Relaxed structures: NbAl3

In NbAl3, every Nb atom was replaced by Ti, Ta or W. Each began in the structure of NbAl3, and the atoms and the lattice relaxed within its symmetry.

NbAl3 (I4/mmm), relaxed in mBEEF (VASP):
{"group": "I4/mmm", "cell": {"a": 3.816, "c": 8.553}, "sites": [["Al", "2b", 0, 0, 0.5], ["Al", "4d", 0, 0.5, 0.25], ["Nb", "2a", 0, 0, 0]]}

TiAl3 (I4/mmm), relaxed in mBEEF (VASP):
{"group": "I4/mmm", "cell": {"a": 3.819, "c": 8.538}, "sites": [["Al", "2b", 0, 0, 0.5], ["Al", "4d", 0, 0.5, 0.25], ["Ti", "2a", 0, 0, 0]]}

TaAl3 (I4/mmm), relaxed in mBEEF (VASP):
{"group": "I4/mmm", "cell": {"a": 3.814, "c": 8.462}, "sites": [["Al", "2b", 0, 0, 0.5], ["Al", "4d", 0, 0.5, 0.25], ["Ta", "2a", 0, 0, 0]]}

TaAl3 (I4/mmm), relaxed in LAK (VASP):
{"group": "I4/mmm", "cell": {"a": 3.856, "c": 8.547}, "sites": [["Al", "2b", 0, 0, 0.5], ["Al", "4d", 0, 0.5, 0.25], ["Ta", "2a", 0, 0, 0]]}

WAl3 (I4/mmm), unstable to distortion according to a learned potential, relaxed in WC (ABINIT):
{"group": "I4/mmm", "cell": {"a": 3.817, "c": 8.221}, "sites": [["Al", "2b", 0, 0, 0.5], ["Al", "4d", 0, 0.5, 0.25], ["W", "2a", 0, 0, 0]]}

WAl3 (I4/mmm), unstable to distortion according to a learned potential, relaxed in mBEEF (VASP):
{"group": "I4/mmm", "cell": {"a": 3.795, "c": 8.175}, "sites": [["Al", "2b", 0, 0, 0.5], ["Al", "4d", 0, 0.5, 0.25], ["W", "2a", 0, 0, 0]]}

WAl3 (I4/mmm), unstable to distortion according to a learned potential, relaxed in LAK (VASP):
{"group": "I4/mmm", "cell": {"a": 3.822, "c": 8.263}, "sites": [["Al", "2b", 0, 0, 0.5], ["Al", "4d", 0, 0.5, 0.25], ["W", "2a", 0, 0, 0]]}

WAl3 (I4/mmm), unstable to distortion according to a learned potential, relaxed in HSE06 (VASP):
{"group": "I4/mmm", "cell": {"a": 3.806, "c": 8.232}, "sites": [["Al", "2b", 0, 0, 0.5], ["Al", "4d", 0, 0.5, 0.25], ["W", "2a", 0, 0, 0]]}

WAl3 (I4/mmm), unstable to distortion according to a learned potential, relaxed in HSEsol (VASP):
{"group": "I4/mmm", "cell": {"a": 3.787, "c": 8.192}, "sites": [["Al", "2b", 0, 0, 0.5], ["Al", "4d", 0, 0.5, 0.25], ["W", "2a", 0, 0, 0]]}
